Relaxed structures: Sc2Ni9Ga

In Sc2Ni9Ga, one Ni atom in 36 (site 3 of 4) was replaced by Fe, Cu or Zn. All runs used one cell of 48 atoms, in which the atoms and the lattice relaxed.

Sc2Ni9Ga (P4/mmm), spin-polarized, relaxed in r2SCAN:
{"group": "P4/mmm", "cell": {"a": 3.647, "c": 10.78}, "sites": [["Ga", "1a", 0, 0, 0], ["Ni", "1c", 0.5, 0.5, 0], ["Ni", "2e", 0, 0.5, 0.5], ["Ni", "2h", 0.5, 0.5, 0.327], ["Ni", "4i", 0, 0.5, 0.155], ["Sc", "2g", 0, 0, 0.3285]]}

Fe substituting for Ni (site 3 of 4) in Sc2Ni9Ga (P4/mmm), 1 in 36, spin-polarized, relaxed in r2SCAN:
{"group": "I4mm", "cell": {"a": 7.337, "c": 21.4}, "sites": [["Fe", "2a", 0, 0, 0.4151], ["Ga", "8c", 0.2485, 0.2485, 0.2499], ["Ni", "2a", 0, 0, 0.087], ["Ni", "2a", 0, 0, 0.2506], ["Ni", "2a", 0, 0, 0.5856], ["Ni", "2a", 0, 0, 0.7497], ["Ni", "2a", 0, 0, 0.9131], ["Ni", "4b", 0, 0.5, 0.0869], ["Ni", "4b", 0, 0.5, 0.2497], ["Ni", "4b", 0, 0.5, 0.4133], ["Ni", "8d", 0, 0.2495, 0.1724], ["Ni", "8d", 0, 0.2497, 0.6729], ["Ni", "8d", 0, 0.2499, 0.3292], ["Ni", "8d", 0, 0.2501, 0.0009], ["Ni", "8d", 0, 0.2507, 0.8263], ["Ni", "8d", 0, 0.252, 0.4981], ["Sc", "8c", 0.2418, 0.2418, 0.9141], ["Sc", "8c", 0.2488, 0.2488, 0.5859]]}

Fe substituting for Ni (site 3 of 4) in Sc2Ni9Ga (P4/mmm), 1 in 36, spin-polarized, relaxed in PBEsol:
{"group": "I4mm", "cell": {"a": 7.288, "c": 21.358}, "sites": [["Fe", "2a", 0, 0, 0.4151], ["Ga", "8c", 0.2489, 0.2489, 0.2498], ["Ni", "2a", 0, 0, 0.0862], ["Ni", "2a", 0, 0, 0.2505], ["Ni", "2a", 0, 0, 0.5853], ["Ni", "2a", 0, 0, 0.7499], ["Ni", "2a", 0, 0, 0.9138], ["Ni", "4b", 0, 0.5, 0.0862], ["Ni", "4b", 0, 0.5, 0.2498], ["Ni", "4b", 0, 0.5, 0.4139], ["Ni", "8d", 0, 0.2492, 0.3291], ["Ni", "8d", 0, 0.2497, 0.172], ["Ni", "8d", 0, 0.2497, 0.6724], ["Ni", "8d", 0, 0.2503, 0.0007], ["Ni", "8d", 0, 0.2508, 0.827], ["Ni", "8d", 0, 0.2509, 0.4987], ["Sc", "8c", 0.2445, 0.2445, 0.9144], ["Sc", "8c", 0.2493, 0.2493, 0.5857]]}

Cu substituting for Ni (site 3 of 4) in Sc2Ni9Ga (P4/mmm), 1 in 36, spin-polarized, relaxed in r2SCAN:
{"group": "I4mm", "cell": {"a": 7.311, "c": 21.501}, "sites": [["Cu", "2a", 0, 0, 0.413], ["Ga", "8c", 0.2497, 0.2497, 0.25], ["Ni", "2a", 0, 0, 0.0867], ["Ni", "2a", 0, 0, 0.2503], ["Ni", "2a", 0, 0, 0.5861], ["Ni", "2a", 0, 0, 0.75], ["Ni", "2a", 0, 0, 0.9132], ["Ni", "4b", 0, 0.5, 0.0867], ["Ni", "4b", 0, 0.5, 0.2499], ["Ni", "4b", 0, 0.5, 0.4134], ["Ni", "8d", 0, 0.2497, 0.6727], ["Ni", "8d", 0, 0.2501, 0.8271], ["Ni", "8d", 0, 0.2501, 0.1726], ["Ni", "8d", 0, 0.2501, 0.0004], ["Ni", "8d", 0, 0.2505, 0.4998], ["Ni", "8d", 0, 0.2506, 0.3275], ["Sc", "8c", 0.2465, 0.2465, 0.9143], ["Sc", "8c", 0.2498, 0.2498, 0.5857]]}

Cu substituting for Ni (site 3 of 4) in Sc2Ni9Ga (P4/mmm), 1 in 36, spin-polarized, relaxed in PBEsol:
{"group": "I4mm", "cell": {"a": 7.28, "c": 21.387}, "sites": [["Cu", "2a", 0, 0, 0.4133], ["Ga", "8c", 0.2497, 0.2497, 0.25], ["Ni", "2a", 0, 0, 0.0861], ["Ni", "2a", 0, 0, 0.2504], ["Ni", "2a", 0, 0, 0.5855], ["Ni", "2a", 0, 0, 0.75], ["Ni", "2a", 0, 0, 0.9138], ["Ni", "4b", 0, 0.5, 0.0862], ["Ni", "4b", 0, 0.5, 0.2497], ["Ni", "4b", 0, 0.5, 0.4141], ["Ni", "8d", 0, 0.2496, 0.6723], ["Ni", "8d", 0, 0.2499, 0.1723], ["Ni", "8d", 0, 0.2501, 0.0004], ["Ni", "8d", 0, 0.2502, 0.8275], ["Ni", "8d", 0, 0.2504, 0.4997], ["Ni", "8d", 0, 0.2509, 0.328], ["Sc", "8c", 0.2464, 0.2464, 0.9146], ["Sc", "8c", 0.2498, 0.2498, 0.5856]]}

Zn substituting for Ni (site 3 of 4) in Sc2Ni9Ga (P4/mmm), 1 in 36, spin-polarized, relaxed in r2SCAN:
{"group": "I4mm", "cell": {"a": 7.336, "c": 21.417}, "sites": [["Ga", "8c", 0.2492, 0.2492, 0.25], ["Ni", "2a", 0, 0, 0.087], ["Ni", "2a", 0, 0, 0.2507], ["Ni", "2a", 0, 0, 0.5857], ["Ni", "2a", 0, 0, 0.7499], ["Ni", "2a", 0, 0, 0.913], ["Ni", "4b", 0, 0.5, 0.0868], ["Ni", "4b", 0, 0.5, 0.2497], ["Ni", "4b", 0, 0.5, 0.4134], ["Ni", "8d", 0, 0.2495, 0.6729], ["Ni", "8d", 0, 0.2499, 0.1727], ["Ni", "8d", 0, 0.2502, 0.0009], ["Ni", "8d", 0, 0.2504, 0.8265], ["Ni", "8d", 0, 0.2515, 0.328], ["Ni", "8d", 0, 0.2517, 0.4992], ["Sc", "8c", 0.2423, 0.2423, 0.9143], ["Sc", "8c", 0.2493, 0.2493, 0.5859], ["Zn", "2a", 0, 0, 0.4129]]}

Zn substituting for Ni (site 3 of 4) in Sc2Ni9Ga (P4/mmm), 1 in 36, spin-polarized, relaxed in PBEsol:
{"group": "I4mm", "cell": {"a": 7.306, "c": 21.3}, "sites": [["Ga", "8c", 0.2492, 0.2492, 0.2499], ["Ni", "2a", 0, 0, 0.0863], ["Ni", "2a", 0, 0, 0.251], ["Ni", "2a", 0, 0, 0.5851], ["Ni", "2a", 0, 0, 0.75], ["Ni", "2a", 0, 0, 0.9136], ["Ni", "4b", 0, 0.5, 0.0864], ["Ni", "4b", 0, 0.5, 0.2494], ["Ni", "4b", 0, 0.5, 0.414], ["Ni", "8d", 0, 0.2493, 0.6725], ["Ni", "8d", 0, 0.2495, 0.1723], ["Ni", "8d", 0, 0.2503, 0.0009], ["Ni", "8d", 0, 0.2507, 0.8269], ["Ni", "8d", 0, 0.2515, 0.4992], ["Ni", "8d", 0, 0.2521, 0.3284], ["Sc", "8c", 0.2423, 0.2423, 0.9145], ["Sc", "8c", 0.2493, 0.2493, 0.5858], ["Zn", "2a", 0, 0, 0.4128]]}
